Orthorhombic Mn5Au4Cu from first principles

The starting structure is that of AuCu (Imma), with Cu replaced by Mn, and the Au on one of its sites replaced by Cu.

VASP relaxed the atoms and the lattice in PBE, with PBE PAW potentials (Mn_pv, Cu, Au), a 520 eV cutoff, Gaussian smearing of 0.1 eV and 7×7×7 k-points along the computed cell's own vectors. The spins are collinear and spin–orbit coupling is left out, so no moment has an orbital part. An atom's moment is the part within a sphere round it, so the atoms' moments needn't add up to the cell's. In a test, such moments on V to Ni lay typically 0.2 to 0.4 μB from measured ordered moments. In a test, a search of spin orders like the one below ended with antiparallel spins for three in four known antiferromagnets, and with parallel ones for seven in eight ferromagnets.

Computing times, on virtual CPUs of a shared Intel Xeon server
Method | k-points | Work | Runs | Total CPU time
PBE (VASP) | 7×7×7 | 1 cell of 20 atoms, relaxed | 12 | 42 h
A total includes any relaxation, mostly from another method's geometry, and further runs for band edges, spin states, other properties or references, whose cells and meshes can differ.

The PBE formation energy is against the pure elements, each relaxed by the same method, and has no fitted corrections. In a test on known compounds, such values lay typically 0.05 eV per atom from measured enthalpies, and over 0.18 in one case of ten.

The crystal is orthorhombic (Imma). Its 20-atom cell in POSCAR format:
Mn5Au4Cu
1.0
-3.5654 0 0
0 4.2 0
1.7827 -2.1 -21.2221
Mn Cu Au
10 2 8
Direct
0.7763 0.0263 0.5526
0.8802 0.1302 0.7604
0.8268 0.5768 0.6537
0.0717 0.3217 0.1433
0.9786 0.2286 0.9571
0.2237 0.9737 0.4474
0.1198 0.8698 0.2396
0.1732 0.4232 0.3463
0.9283 0.6783 0.8567
0.0214 0.7714 0.0429
0.5238 0.2738 0.0476
0.4762 0.7262 0.9524
0.7237 0.4737 0.4474
0.3278 0.0778 0.6556
0.6226 0.3726 0.2453
0.3774 0.6274 0.7547
0.6722 0.9222 0.3444
0.4308 0.1808 0.8616
0.5692 0.8192 0.1384
0.2763 0.5263 0.5526

Spin moments in μB, in the same order of atoms:
PBE: 3.86 3.86 3.86 −3.77 −3.74 3.86 3.86 3.86 −3.77 −3.74 −0.09 −0.09 0.09 0.07 0.04 0.04 0.07 −0.04 −0.04 0.09

Property | Method and value
Net spin moment of the 20-atom cell | PBE gives 8.73 μB
Formation energy | PBE gives 0.059 eV/atom
Volume | PBE gives 15.89 Å³ per atom

In PBE the state given has antiparallel spins that don't cancel, and no gap or one of under 0.1 eV. Its spins started with sizes of 4 μB on Mn. The crystal was first relaxed from a start with parallel spins, and two other patterns of signs were then tried at that geometry. The lower lay 20 meV per atom of Mn below the first state, so it was relaxed in its turn and is the one given. The first had parallel spins, with a net moment of 40.07 μB for this cell. An order that wasn't tried may lie lower. The relaxation kept the symmetry of the atoms and their starting spins. Any distortions of under 0.02 Å were then averaged out.

As the formation energy is positive, the crystal is unstable against its elements in this method.